Relaxed structures: Pt6Cu8SnPb

Biaxial strain was applied to Pt6Cu8SnPb in the (001) plane. Positive strain is tensile. Indices refer to the conventional cell of the ordered crystal (P-1). The atoms and the rest of the lattice relaxed, so that the only stress is the imposed one.

Pt6Cu8SnPb (P-1), -0.5% biaxial strain in the (001) plane, relaxed in r2SCAN:
{"group": "P-1", "cell": {"a": 4.656, "b": 7.154, "c": 7.31, "alpha": 106.88, "beta": 100.67, "gamma": 90.56}, "sites": [["Cu", "2i", 0.0555, 0.6405, 0.1875], ["Cu", "2i", 0.1912, 0.8929, 0.5678], ["Cu", "2i", 0.3115, 0.113, 0.9332], ["Cu", "2i", 0.4337, 0.3537, 0.2983], ["Pb", "1g", 0, 0.5, 0.5], ["Pt", "2i", 0.1234, 0.7494, 0.881], ["Pt", "2i", 0.2478, 0.0009, 0.2519], ["Pt", "2i", 0.3915, 0.2568, 0.6263], ["Sn", "1e", 0.5, 0.5, 0]]}

Pt6Cu8SnPb (P-1), -0.5% biaxial strain in the (001) plane, relaxed in PBEsol:
{"group": "P-1", "cell": {"a": 4.627, "b": 7.115, "c": 7.268, "alpha": 106.79, "beta": 100.6, "gamma": 90.74}, "sites": [["Cu", "2i", 0.0561, 0.64, 0.188], ["Cu", "2i", 0.1902, 0.8916, 0.5674], ["Cu", "2i", 0.3118, 0.1136, 0.9333], ["Cu", "2i", 0.4343, 0.3552, 0.2994], ["Pb", "1g", 0, 0.5, 0.5], ["Pt", "2i", 0.123, 0.7499, 0.881], ["Pt", "2i", 0.2482, 0.0011, 0.2517], ["Pt", "2i", 0.3906, 0.2555, 0.6259], ["Sn", "1e", 0.5, 0.5, 0]]}

Pt6Cu8SnPb (P-1), -1% biaxial strain in the (001) plane, relaxed in r2SCAN:
{"group": "P-1", "cell": {"a": 4.632, "b": 7.118, "c": 7.347, "alpha": 106.9, "beta": 100.45, "gamma": 90.56}, "sites": [["Cu", "2i", 0.0556, 0.6397, 0.1875], ["Cu", "2i", 0.1912, 0.8927, 0.5678], ["Cu", "2i", 0.3118, 0.1132, 0.933], ["Cu", "2i", 0.4341, 0.3542, 0.2981], ["Pb", "1g", 0, 0.5, 0.5], ["Pt", "2i", 0.1229, 0.7494, 0.8817], ["Pt", "2i", 0.2477, 0.0008, 0.252], ["Pt", "2i", 0.3913, 0.2569, 0.6258], ["Sn", "1e", 0.5, 0.5, 0]]}

Pt6Cu8SnPb (P-1), -1% biaxial strain in the (001) plane, relaxed in PBEsol:
{"group": "P-1", "cell": {"a": 4.603, "b": 7.08, "c": 7.304, "alpha": 106.79, "beta": 100.39, "gamma": 90.74}, "sites": [["Cu", "2i", 0.0562, 0.6392, 0.1879], ["Cu", "2i", 0.1902, 0.8914, 0.5674], ["Cu", "2i", 0.312, 0.1138, 0.9331], ["Cu", "2i", 0.4346, 0.3557, 0.2993], ["Pb", "1g", 0, 0.5, 0.5], ["Pt", "2i", 0.1226, 0.7499, 0.8817], ["Pt", "2i", 0.2481, 0.001, 0.2518], ["Pt", "2i", 0.3904, 0.2556, 0.6254], ["Sn", "1e", 0.5, 0.5, 0]]}

Pt6Cu8SnPb (P-1), -1.5% biaxial strain in the (001) plane, relaxed in r2SCAN:
{"group": "P-1", "cell": {"a": 4.609, "b": 7.082, "c": 7.384, "alpha": 106.9, "beta": 100.24, "gamma": 90.56}, "sites": [["Cu", "2i", 0.0557, 0.6388, 0.1876], ["Cu", "2i", 0.1912, 0.8924, 0.5678], ["Cu", "2i", 0.3121, 0.1133, 0.9327], ["Cu", "2i", 0.4344, 0.3547, 0.2979], ["Pb", "1g", 0, 0.5, 0.5], ["Pt", "2i", 0.1224, 0.7494, 0.8824], ["Pt", "2i", 0.2476, 0.0007, 0.2521], ["Pt", "2i", 0.3911, 0.257, 0.6253], ["Sn", "1e", 0.5, 0.5, 0]]}

Pt6Cu8SnPb (P-1), -1.5% biaxial strain in the (001) plane, relaxed in PBEsol:
{"group": "P-1", "cell": {"a": 4.58, "b": 7.044, "c": 7.341, "alpha": 106.77, "beta": 100.19, "gamma": 90.74}, "sites": [["Cu", "2i", 0.0563, 0.6384, 0.1879], ["Cu", "2i", 0.1902, 0.8911, 0.5675], ["Cu", "2i", 0.3123, 0.114, 0.9328], ["Cu", "2i", 0.4348, 0.3561, 0.299], ["Pb", "1g", 0, 0.5, 0.5], ["Pt", "2i", 0.1222, 0.7499, 0.8823], ["Pt", "2i", 0.248, 0.0008, 0.2518], ["Pt", "2i", 0.3901, 0.2556, 0.6249], ["Sn", "1e", 0.5, 0.5, 0]]}

Pt6Cu8SnPb (P-1), -1.5% biaxial strain in the (001) plane, other dimensions held, relaxed in r2SCAN:
{"group": "P-1", "cell": {"a": 4.609, "b": 7.082, "c": 7.261, "alpha": 106.62, "beta": 100.73, "gamma": 90.56}, "sites": [["Cu", "2i", 0.0564, 0.6389, 0.1875], ["Cu", "2i", 0.1905, 0.8913, 0.5675], ["Cu", "2i", 0.3115, 0.1141, 0.9333], ["Cu", "2i", 0.4336, 0.3557, 0.2993], ["Pb", "1g", 0, 0.5, 0.5], ["Pt", "2i", 0.124, 0.7494, 0.8809], ["Pt", "2i", 0.2481, 0.0009, 0.2517], ["Pt", "2i", 0.3899, 0.2563, 0.626], ["Sn", "1e", 0.5, 0.5, 0]]}

Pt6Cu8SnPb (P-1), -1.5% biaxial strain in the (001) plane, other dimensions held, relaxed in PBEsol:
{"group": "P-1", "cell": {"a": 4.58, "b": 7.044, "c": 7.219, "alpha": 106.52, "beta": 100.68, "gamma": 90.74}, "sites": [["Cu", "2i", 0.0569, 0.6384, 0.1878], ["Cu", "2i", 0.1897, 0.8902, 0.5671], ["Cu", "2i", 0.3117, 0.1146, 0.9334], ["Cu", "2i", 0.4341, 0.357, 0.3003], ["Pb", "1g", 0, 0.5, 0.5], ["Pt", "2i", 0.1237, 0.7498, 0.8809], ["Pt", "2i", 0.2485, 0.001, 0.2515], ["Pt", "2i", 0.3891, 0.2552, 0.6256], ["Sn", "1e", 0.5, 0.5, 0]]}
